Relaxed structures: Ti2Ir2SiGe

Superlattices of Ti2Ir2SiGe and Ti2Pd2SiGe were built with (100) interfaces. Each has n planes of Ir and then n of Pd, and n was varied. Indices refer to the conventional cell of the ordered crystal (Pmn21). Each stands free: its atoms and lattice relaxed, so the two kinds of layer share one in-plane lattice. The two pure crystals are given unstrained, in the same structure.

Ti2Ir2SiGe (Pmn21), relaxed in r2SCAN+rVV10:
{"group": "Pmn2_1", "cell": {"a": 3.885, "b": 6.265, "c": 7.268}, "sites": [["Ge", "2a", 0, 0.0136, 0.1223], ["Ir", "2a", 0, 0.4128, 0.0614], ["Ir", "2a", 0, 0.8959, 0.4383], ["Si", "2a", 0, 0.5182, 0.3772], ["Ti", "2a", 0, 0.2784, 0.6842], ["Ti", "2a", 0, 0.7718, 0.8166]]}

Ti2PdIrSiGe (Pm), 1 + 1 superlattice, relaxed in PBEsol:
{"group": "Pm", "cell": {"a": 6.29, "b": 3.815, "c": 7.363, "beta": 90.03}, "sites": [["Ge", "1a", 0.7419, 0, 0.1266], ["Ge", "1b", 0.7523, 0.5, 0.6207], ["Ir", "1a", 0.3447, 0, 0.0589], ["Ir", "1a", 0.8633, 0, 0.4403], ["Pd", "1b", 0.1603, 0.5, 0.5645], ["Pd", "1b", 0.6433, 0.5, 0.9362], ["Si", "1a", 0.2392, 0, 0.3714], ["Si", "1b", 0.2563, 0.5, 0.8809], ["Ti", "1a", 0.4658, 0, 0.6805], ["Ti", "1a", 0.9723, 0, 0.819], ["Ti", "1b", 0.0329, 0.5, 0.1817], ["Ti", "1b", 0.5277, 0.5, 0.3193]]}

Ti2PdIrSiGe (Pm), 1 + 1 superlattice, relaxed in r2SCAN+rVV10:
{"group": "Pm", "cell": {"a": 6.324, "b": 3.819, "c": 7.374, "beta": 90.03}, "sites": [["Ge", "1a", 0.7411, 0, 0.1264], ["Ge", "1b", 0.7531, 0.5, 0.6194], ["Ir", "1a", 0.3452, 0, 0.0598], ["Ir", "1a", 0.8642, 0, 0.4392], ["Pd", "1b", 0.1607, 0.5, 0.5662], ["Pd", "1b", 0.6435, 0.5, 0.9346], ["Si", "1a", 0.2383, 0, 0.3715], ["Si", "1b", 0.2574, 0.5, 0.8824], ["Ti", "1a", 0.4655, 0, 0.6794], ["Ti", "1a", 0.9728, 0, 0.82], ["Ti", "1b", 0.032, 0.5, 0.1824], ["Ti", "1b", 0.5262, 0.5, 0.3187]]}

Ti2PdIrSiGe (Pm), 1 + 1 superlattice, relaxed in HSE06:
{"group": "Pm", "cell": {"a": 6.33, "b": 3.809, "c": 7.369, "beta": 90.06}, "sites": [["Ge", "1a", 0.7406, 0, 0.1267], ["Ge", "1b", 0.7532, 0.5, 0.6194], ["Ir", "1a", 0.3456, 0, 0.0598], ["Ir", "1a", 0.865, 0, 0.4392], ["Pd", "1b", 0.1607, 0.5, 0.5661], ["Pd", "1b", 0.6427, 0.5, 0.9345], ["Si", "1a", 0.2379, 0, 0.371], ["Si", "1b", 0.2571, 0.5, 0.8826], ["Ti", "1a", 0.4648, 0, 0.6787], ["Ti", "1a", 0.973, 0, 0.8212], ["Ti", "1b", 0.0323, 0.5, 0.1808], ["Ti", "1b", 0.527, 0.5, 0.32]]}

Ti2PdIrSiGe (P21), 2 + 2 superlattice, relaxed in PBEsol:
{"group": "P2_1", "cell": {"a": 6.286, "b": 7.381, "c": 7.615, "beta": 90.01}, "sites": [["Ge", "2a", 0.0011, 0.1247, 0.6243], ["Ge", "2a", 0.0095, 0.1218, 0.1251], ["Ir", "2a", 0.1072, 0.9356, 0.8742], ["Ir", "2a", 0.4101, 0.0637, 0.1243], ["Pd", "2a", 0.1119, 0.9384, 0.3753], ["Pd", "2a", 0.4068, 0.0623, 0.6261], ["Si", "2a", 0.4882, 0.8766, 0.8758], ["Si", "2a", 0.496, 0.8769, 0.3748], ["Ti", "2a", 0.2209, 0.3157, 0.8789], ["Ti", "2a", 0.2236, 0.3218, 0.3708], ["Ti", "2a", 0.2819, 0.679, 0.6307], ["Ti", "2a", 0.2852, 0.6835, 0.1199]]}

Ti2PdIrSiGe (P21), 2 + 2 superlattice, relaxed in HSE06:
{"group": "P2_1", "cell": {"a": 6.322, "b": 7.409, "c": 7.591, "beta": 90.01}, "sites": [["Ge", "2a", 0.0022, 0.1249, 0.6246], ["Ge", "2a", 0.0118, 0.1207, 0.1254], ["Ir", "2a", 0.1065, 0.9326, 0.8754], ["Ir", "2a", 0.4114, 0.0672, 0.1228], ["Pd", "2a", 0.1134, 0.937, 0.3751], ["Pd", "2a", 0.4065, 0.0633, 0.6262], ["Si", "2a", 0.4866, 0.8781, 0.8756], ["Si", "2a", 0.4958, 0.8766, 0.3743], ["Ti", "2a", 0.2213, 0.3152, 0.8787], ["Ti", "2a", 0.2233, 0.3251, 0.3701], ["Ti", "2a", 0.2828, 0.6757, 0.6318], ["Ti", "2a", 0.2858, 0.6836, 0.1191]]}

Ti2Pd2SiGe (Pmn21), relaxed in r2SCAN:
{"group": "Pmn2_1", "cell": {"a": 3.803, "b": 6.378, "c": 7.464}, "sites": [["Ge", "2a", 0, 0.9978, 0.1252], ["Pd", "2a", 0, 0.4034, 0.0621], ["Pd", "2a", 0, 0.8841, 0.4383], ["Si", "2a", 0, 0.5008, 0.375], ["Ti", "2a", 0, 0.2849, 0.6794], ["Ti", "2a", 0, 0.7783, 0.8202]]}

Ti2Pd2SiGe (Pmn21), relaxed in PBEsol:
{"group": "Pmn2_1", "cell": {"a": 3.788, "b": 6.317, "c": 7.428}, "sites": [["Ge", "2a", 0, 0.9979, 0.1253], ["Pd", "2a", 0, 0.4033, 0.0613], ["Pd", "2a", 0, 0.8855, 0.4389], ["Si", "2a", 0, 0.5005, 0.3748], ["Ti", "2a", 0, 0.2849, 0.6798], ["Ti", "2a", 0, 0.7793, 0.8198]]}

Ti2Pd2SiGe (Pmn21), relaxed in HSE06:
{"group": "Pmn2_1", "cell": {"a": 3.785, "b": 6.37, "c": 7.446}, "sites": [["Ge", "2a", 0, 0.9975, 0.1256], ["Pd", "2a", 0, 0.403, 0.062], ["Pd", "2a", 0, 0.8841, 0.4383], ["Si", "2a", 0, 0.5001, 0.3746], ["Ti", "2a", 0, 0.2845, 0.6792], ["Ti", "2a", 0, 0.7779, 0.8203]]}
